Relaxed structures: SnTiO3

One point defect at a time was put into a sheet of SnTiO3: Ti vacancy; Sn-on-Ti antisite; Sn vacancy. The perfect cell has 30 atoms. Its lattice was held, and the atoms relaxed.

A sheet of SnTiO3, relaxed in PBEsol:
30
Lattice="0 8.788 0 -7.6107 -4.394 0 0 0 17.4423" pbc="T T F"
Sn -2.537 -1.464 6.54
Sn -5.074 2.93 6.54
Sn 0 2.93 6.54
O -6.704 -3.036 7.654
O -4.351 -1.464 7.654
O -6.703 0.107 7.654
O -1.629 0.107 7.654
O -4.167 1.358 7.654
O -6.888 2.93 7.654
O -1.814 2.93 7.654
O -4.166 4.501 7.654
O -1.63 5.752 7.654
Ti -5.074 -2.929 8.713
Ti -5.074 0 8.73
Ti 0 0 8.73
Ti -2.537 1.465 8.713
Ti -2.537 4.394 8.73
Ti 0 5.859 8.713
O -5.796 -1.465 9.788
O -3.444 0.107 9.788
O -5.981 1.359 9.788
O -0.907 1.359 9.788
O -3.259 2.929 9.788
O -5.98 4.501 9.788
O -0.907 4.501 9.788
O -3.444 5.753 9.788
O -0.722 7.323 9.788
Sn -2.537 -1.464 10.903
Sn -5.074 2.93 10.903
Sn 0 2.93 10.903

A neutral Ti vacancy in a sheet of SnTiO3, 30-atom cell, spin-polarized, relaxed in PBEsol:
29
Lattice="0 8.788 0 -7.6107 -4.394 0 0 0 17.4423" pbc="T T F"
Sn -5.076 2.946 6.701
Sn -2.561 7.256 6.744
O -6.496 -2.98 7.338
O -1.969 2.923 7.427
O -1.758 0.127 7.454
O -6.628 0.156 7.52
O -6.878 2.896 7.471
O -4.184 1.381 7.616
O -4.149 4.526 7.552
O -1.596 5.732 7.603
O -4.296 -1.449 7.726
Sn -0.043 2.882 7.873
Ti -5.075 0.04 8.648
Ti -2.421 1.314 8.645
Ti -7.596 1.767 8.726
Ti -5.271 5.677 8.735
Ti -2.608 4.385 8.754
O -0.797 1.689 9.525
O -0.785 4.336 9.503
O -5.959 -1.475 9.658
O -5.977 1.375 9.746
O -3.253 2.93 9.719
O -3.434 5.73 9.727
O -3.421 0.144 9.762
O -5.813 4.419 9.843
O -0.861 7.157 9.902
Sn -2.627 -1.494 10.915
Sn -5.009 2.868 10.932
Sn -0.027 2.98 10.976

A neutral Sn-on-Ti antisite in a sheet of SnTiO3, 30-atom cell, relaxed in PBEsol:
30
Lattice="0 8.788 0 -7.6107 -4.394 0 0 0 17.4423" pbc="T T F"
Sn -5.063 2.937 6.507
Sn -0.012 2.935 6.507
Sn -2.535 7.311 6.507
O -6.652 -2.97 7.604
O -1.712 0.118 7.604
O -6.856 2.852 7.604
O -1.832 2.931 7.639
O -4.156 4.516 7.639
O -1.621 5.736 7.639
O -4.329 -1.449 7.66
O -6.701 0.08 7.66
O -4.19 1.37 7.66
Ti -5.008 -2.89 8.724
Sn 0 0 8.72
Ti -2.603 1.503 8.724
Ti -2.537 4.394 8.683
Ti 0.001 5.782 8.724
Ti -5.074 0 8.751
O -5.778 -1.463 9.803
O -3.454 0.122 9.803
O -5.989 1.342 9.803
O -0.958 1.424 9.839
O -3.281 2.944 9.782
O -5.898 4.512 9.839
O -0.909 4.474 9.782
O -3.42 5.764 9.782
O -0.754 7.247 9.839
Sn -7.599 -1.458 10.935
Sn -2.548 -1.458 10.935
Sn -5.074 2.916 10.935

A neutral Sn vacancy in a sheet of SnTiO3, 30-atom cell, relaxed in PBEsol:
29
Lattice="0 8.788 0 -7.6107 -4.394 0 0 0 17.4423" pbc="T T F"
Sn -2.537 -1.464 6.406
Sn 0 2.93 6.555
O -4.109 1.258 7.465
O -7.004 2.93 7.465
O -4.109 4.601 7.465
O -4.323 -1.464 7.586
O -1.644 0.082 7.586
O -1.644 5.777 7.586
O -6.725 -2.999 7.715
O -6.725 0.07 7.715
O -1.772 2.93 7.715
Sn -5.074 2.93 7.905
Ti -5.067 -2.837 8.715
Ti -5.067 -0.092 8.715
Ti -0.083 0.041 8.715
Ti -2.46 1.413 8.715
Ti -2.46 4.446 8.715
Ti -0.083 5.818 8.715
O -5.854 1.578 9.561
O -3.513 2.93 9.561
O -5.854 4.281 9.561
O -5.619 -1.464 9.766
O -3.459 0.132 9.786
O -0.996 1.205 9.766
O -0.996 4.654 9.766
O -3.459 5.727 9.786
O -0.693 7.324 9.786
Sn -2.537 -1.464 10.884
Sn -5.074 2.93 11.014
